Relaxed structures: PdGeS3

In PdGeS3, one Ge atom in 6 was replaced by Si, Ga or Bi. All runs used one cell of 30 atoms, in which the atoms and the lattice relaxed.

Si substituting for Ge in PdGeS3 (C2/m), 1 in 6, relaxed in r2SCAN+rVV10:
30
Lattice="-7.0777 -5.1792 0.0022 7.0777 -5.1792 -0.0022 -2.6455 0 8.7212" pbc="T T T"
S -1.907 -6.906 0.277
S 5.176 -5.249 0.346
S -1.902 -3.383 0.348
Ge -1.714 -8.637 1.679
Ge -1.714 -5.174 1.679
Si -1.712 -1.726 1.697
S 0.257 -1.726 2.536
S 0.337 -8.629 2.553
S 0.337 -5.182 2.553
S 3.702 -6.906 3.042
S -3.452 -5.183 3.082
S 3.625 -3.449 3.08
Pd 0.365 -6.906 4.122
Pd -6.734 -5.177 4.118
Pd 0.343 -3.455 4.116
Pd -3.016 -6.906 4.6
Pd 4.088 -5.177 4.582
Pd -2.99 -3.455 4.584
S -6.285 -6.906 5.629
S 0.805 -5.174 5.632
S -6.273 -3.458 5.634
S -2.986 -8.64 6.164
S -2.986 -5.171 6.164
S -2.971 -1.726 6.153
Ge -0.932 -8.634 7.042
Ge -0.932 -5.178 7.042
Ge -0.928 -1.726 7.05
S -0.742 -6.906 8.432
S -7.81 -5.176 8.443
S -0.732 -3.456 8.441

Si substituting for Ge in PdGeS3 (C2/m), 1 in 6, relaxed in rVV10:
30
Lattice="-7.1694 -5.2735 -0.0061 7.1694 -5.2735 0.0061 -2.6696 0 8.6915" pbc="T T T"
S -1.931 -7.031 0.19
S 5.244 -5.358 0.282
S -1.926 -3.431 0.276
Ge -1.74 -8.795 1.623
Ge -1.74 -5.268 1.623
Si -1.734 -1.758 1.644
S 0.359 -8.785 2.51
S 0.359 -5.278 2.51
S 0.265 -1.758 2.488
S 3.749 -7.031 3.012
S -3.515 -5.278 3.054
S 3.654 -3.511 3.06
Pd 0.392 -7.031 4.098
Pd -6.801 -5.271 4.085
Pd 0.368 -3.518 4.091
Pd -3.071 -7.031 4.595
Pd 4.131 -5.271 4.582
Pd -3.039 -3.518 4.576
S -6.34 -7.031 5.617
S 0.843 -5.268 5.63
S -6.326 -3.521 5.624
S -3.034 -8.799 6.177
S -3.034 -5.264 6.177
S -3.015 -1.758 6.163
Ge -0.931 -8.791 7.068
Ge -0.931 -5.272 7.068
Ge -0.927 -1.758 7.077
S -0.743 -7.031 8.486
S -7.901 -5.27 8.489
S -0.731 -3.52 8.495

Ga substituting for Ge in PdGeS3 (C2/m), 1 in 6, relaxed in r2SCAN+rVV10:
30
Lattice="-7.0079 -5.2176 -0.1917 7.0079 -5.2176 0.1917 -2.3969 0 8.6144" pbc="T T T"
S -1.912 -6.957 0.228
S -1.933 -3.519 0.185
S 5.075 -5.177 0.376
Ge -1.696 -8.716 1.568
Ge -1.696 -5.197 1.568
Ga -1.741 -1.739 1.56
S 0.354 -8.703 2.479
S 0.354 -5.21 2.479
S 0.327 -1.739 2.516
S -3.343 -5.215 3.09
S 3.608 -6.957 3.332
S 3.665 -3.481 3.282
Pd -6.575 -5.219 3.853
Pd 0.44 -6.957 4.028
Pd 0.433 -3.477 4.045
Pd -2.792 -6.957 4.566
Pd -2.832 -3.477 4.589
Pd 4.176 -5.219 4.781
S -6.051 -6.957 5.343
S -6.031 -3.473 5.336
S 0.977 -5.223 5.527
S -2.725 -8.683 6.129
S -2.725 -5.23 6.129
S -2.772 -1.739 6.147
Ge -0.681 -8.695 7.025
Ge -0.681 -5.219 7.025
Ge -0.718 -1.739 7.015
S -7.503 -5.223 8.208
S -0.46 -6.957 8.408
S -0.495 -3.473 8.4

Ga substituting for Ge in PdGeS3 (C2/m), 1 in 6, relaxed in rVV10:
30
Lattice="-7.1242 -5.3135 -0.1455 7.1242 -5.3135 0.1455 -2.4929 0 8.5939" pbc="T T T"
S -1.938 -7.085 0.145
S -1.958 -3.58 0.106
S 5.166 -5.276 0.251
Ge -1.74 -8.877 1.517
Ge -1.74 -5.292 1.517
Ga -1.764 -1.771 1.513
S 0.352 -8.862 2.451
S 0.352 -5.307 2.451
S 0.346 -1.771 2.476
S -3.437 -5.31 3.052
S 3.648 -7.085 3.24
S 3.687 -3.546 3.197
Pd -6.687 -5.316 3.888
Pd 0.429 -7.085 4.021
Pd 0.437 -3.54 4.033
Pd -2.892 -7.085 4.556
Pd -2.925 -3.541 4.577
Pd 4.199 -5.315 4.722
S -6.168 -7.085 5.405
S -6.158 -3.537 5.399
S 0.966 -5.319 5.544
S -2.826 -8.844 6.138
S -2.826 -5.325 6.138
S -2.864 -1.771 6.153
Ge -0.768 -1.771 7.048
Ge -0.741 -8.853 7.057
Ge -0.741 -5.316 7.057
S -7.695 -5.318 8.32
S -0.537 -7.085 8.473
S -0.571 -3.538 8.465

Bi substituting for Ge in PdGeS3 (C2/m), 1 in 6, spin-polarized, relaxed in r2SCAN+rVV10:
30
Lattice="-7.247 -5.2301 0.005 7.247 -5.2301 -0.005 -2.7167 0 8.6846" pbc="T T T"
S 5.346 -5.09 0.114
S -1.901 -3.627 0.119
S -1.969 -6.973 0.29
Ge -1.77 -8.721 1.63
Ge -1.77 -5.226 1.63
Bi -1.885 -1.743 1.839
S 0.295 -8.737 2.516
S 0.295 -5.209 2.516
S 0.632 -1.743 2.559
S -3.508 -5.202 3.056
S 3.739 -3.515 3.051
S 3.081 -6.973 3.378
Pd 0.409 -6.973 4.072
Pd -6.798 -5.239 4.099
Pd 0.449 -3.478 4.094
Pd -2.989 -6.973 4.528
Pd 4.022 -5.249 4.642
Pd -3.225 -3.468 4.647
S -6.423 -6.973 5.619
S 0.822 -5.236 5.608
S -6.425 -3.48 5.613
S -2.931 -8.679 6.106
S -2.931 -5.268 6.106
S -3.076 -1.743 6.212
Ge -0.902 -8.71 7.022
Ge -0.902 -5.237 7.022
Ge -0.959 -1.743 6.986
S -0.724 -6.973 8.424
S -8.001 -5.241 8.388
S -0.754 -3.475 8.383

Bi substituting for Ge in PdGeS3 (C2/m), 1 in 6, spin-polarized, relaxed in rVV10:
30
Lattice="-7.3274 -5.3334 0.0054 7.3274 -5.3334 -0.0054 -2.7473 0 8.6727" pbc="T T T"
S 5.405 -5.165 0.01
S -1.922 -3.724 0.016
S -1.983 -7.111 0.213
Ge -1.792 -8.891 1.576
Ge -1.792 -5.331 1.576
Bi -1.913 -1.778 1.731
S 0.315 -8.911 2.485
S 0.315 -5.311 2.485
S 0.637 -1.778 2.533
S -3.563 -5.307 3.039
S 3.765 -3.582 3.033
S 3.142 -7.111 3.358
Pd 0.411 -7.111 4.06
Pd -6.869 -5.343 4.089
Pd 0.459 -3.546 4.083
Pd -3.034 -7.111 4.533
Pd 4.071 -5.35 4.645
Pd -3.257 -3.539 4.65
S -6.474 -7.111 5.631
S 0.839 -5.339 5.618
S -6.488 -3.55 5.623
S -2.986 -8.848 6.132
S -2.986 -5.374 6.132
S -3.117 -1.778 6.234
Ge -0.96 -1.778 7.037
Ge -0.914 -8.884 7.07
Ge -0.914 -5.338 7.07
S -0.735 -7.111 8.499
S -8.098 -5.345 8.467
S -0.77 -3.544 8.462
